Relaxed structures: In5Ga2P5As2

One point defect at a time was put into In5Ga2P5As2: As vacancy (next to 3 Ga and 1 In); Ga-on-In antisite (site 3 of 5); Ga interstitial. The perfect cell has 42 atoms. Its lattice was held, and the atoms relaxed.

A neutral As vacancy (next to 3 Ga and 1 In) in In5Ga2P5As2 (Cm), 42-atom cell, spin-polarized, relaxed in r2SCAN:
41
Lattice="0.0009 -7.1483 -0.0007 -6.1902 3.5749 -0.0007 -0.0045 2.3803 -23.6492" pbc="T T T"
Ga -0.004 -4.769 -23.589
Ga -2.066 -1.198 -23.604
Ga -4.127 2.38 -23.588
P -2.063 -3.566 -22.857
P -4.127 -0.002 -22.869
P -6.193 3.573 -22.869
In -2.053 -3.518 -20.271
In -4.13 0.028 -20.29
In -6.176 3.602 -20.29
P -2.057 1.235 -19.404
P -4.132 -2.344 -19.349
P -6.167 1.234 -19.339
In -2.054 1.329 -16.856
In -4.172 -2.314 -16.768
In -6.099 1.275 -16.755
P -2.047 -1.111 -16.009
P -0.033 -4.664 -15.822
P -4.051 2.491 -15.782
Ga -2.056 -0.685 -13.75
Ga -0.088 -4.665 -13.414
Ga -3.984 2.507 -13.352
As -4.147 0.046 -12.782
As -6.156 3.627 -12.78
In -2.109 -3.822 -10.89
In -4.136 -0.149 -10.145
In -0.041 -0.142 -10.142
P -4.037 -2.6 -9.491
P -0.147 -2.603 -9.517
P -2.091 1.156 -9.419
In -4.088 -2.502 -6.923
In -0.076 -2.504 -6.942
In -2.081 1.169 -6.862
As -6.157 -1.285 -5.876
As -2.077 -1.243 -5.878
As -4.197 2.282 -5.877
In -6.183 -1.219 -3.23
In -2.066 -1.218 -3.232
In -4.144 2.352 -3.231
P -2.068 -3.602 -2.334
P -4.125 -0.023 -2.312
P -0.008 -0.023 -2.312

A neutral Ga-on-In antisite (site 3 of 5) in In5Ga2P5As2 (Cm), 42-atom cell, relaxed in r2SCAN:
42
Lattice="0.0009 -7.1483 -0.0007 -6.1902 3.5749 -0.0007 -0.0045 2.3803 -23.6492" pbc="T T T"
Ga -0.004 -4.768 -23.592
Ga -2.067 -1.194 -23.6
Ga -4.13 2.381 -23.592
P -2.067 -3.575 -22.884
P -4.13 -0.002 -22.889
P -0.005 -0.003 -22.888
In -2.066 -3.575 -20.31
In -4.129 -0.002 -20.318
In -0.004 -0.003 -20.317
P -4.133 -2.383 -19.418
P -6.19 1.191 -19.418
P -2.067 1.187 -19.418
In -4.135 -2.381 -16.859
In -6.187 1.194 -16.859
In -2.066 1.183 -16.858
P -0.012 -4.761 -15.967
P -2.066 -1.203 -15.967
P -4.12 2.387 -15.967
Ga -0.017 -4.758 -13.602
Ga -2.066 -1.21 -13.602
Ga -4.114 2.391 -13.602
As -4.129 -0.001 -12.862
As -0.002 -0.001 -12.861
As -2.065 -3.575 -12.726
Ga -2.065 -3.575 -10.217
In -4.128 -0.001 -10.228
In -0.002 -0.001 -10.227
P -4.02 -2.446 -9.409
P -0.109 -2.446 -9.408
P -2.065 1.315 -9.408
In -4.102 -2.397 -6.848
In -0.026 -2.398 -6.848
In -2.065 1.221 -6.847
As -6.172 -1.202 -5.838
As -2.064 -1.17 -5.837
As -4.147 2.372 -5.837
In -6.185 -1.193 -3.202
In -2.063 -1.187 -3.201
In -4.132 2.381 -3.201
P -2.063 -3.574 -2.322
P -4.126 0.001 -2.309
P -0.001 0 -2.308

A neutral Ga-on-In antisite (site 3 of 5) in In5Ga2P5As2 (Cm), 42-atom cell, relaxed in PBEsol (doubtful: it relaxed to a cell whose proportions differ from the given one's by over 8%):
42
Lattice="0.0005 -7.1195 -0.0004 -6.1654 3.5602 -0.0004 -0.0027 2.3717 -23.5443" pbc="T T T"
Ga -0.003 -4.748 -23.48
Ga -2.058 -1.189 -23.488
Ga -4.112 2.372 -23.48
P -2.057 -3.56 -22.783
P -4.112 -0.001 -22.788
P -0.003 -0.002 -22.788
In -2.057 -3.56 -20.221
In -4.111 -0.002 -20.229
In -0.003 -0.002 -20.229
P -4.115 -2.373 -19.335
P -6.164 1.187 -19.335
P -2.057 1.183 -19.334
In -4.118 -2.37 -16.789
In -6.161 1.19 -16.789
In -2.057 1.179 -16.788
P -0.011 -4.741 -15.903
P -2.057 -1.199 -15.903
P -4.102 2.378 -15.903
Ga -0.018 -4.738 -13.542
Ga -2.056 -1.206 -13.542
Ga -4.095 2.382 -13.542
As -4.112 -0.001 -12.804
As -0.001 -0.001 -12.804
As -2.056 -3.56 -12.669
Ga -2.056 -3.56 -10.168
In -4.111 -0.001 -10.179
In -0.001 -0.001 -10.178
P -4.006 -2.434 -9.366
P -0.106 -2.434 -9.366
P -2.056 1.308 -9.366
In -4.085 -2.388 -6.819
In -0.027 -2.388 -6.819
In -2.056 1.217 -6.818
As -6.146 -1.197 -5.809
As -2.056 -1.163 -5.809
As -4.131 2.362 -5.809
In -6.161 -1.189 -3.183
In -2.055 -1.182 -3.183
In -4.115 2.371 -3.183
P -2.055 -3.56 -2.309
P -4.11 0 -2.296
P -0.001 0 -2.296
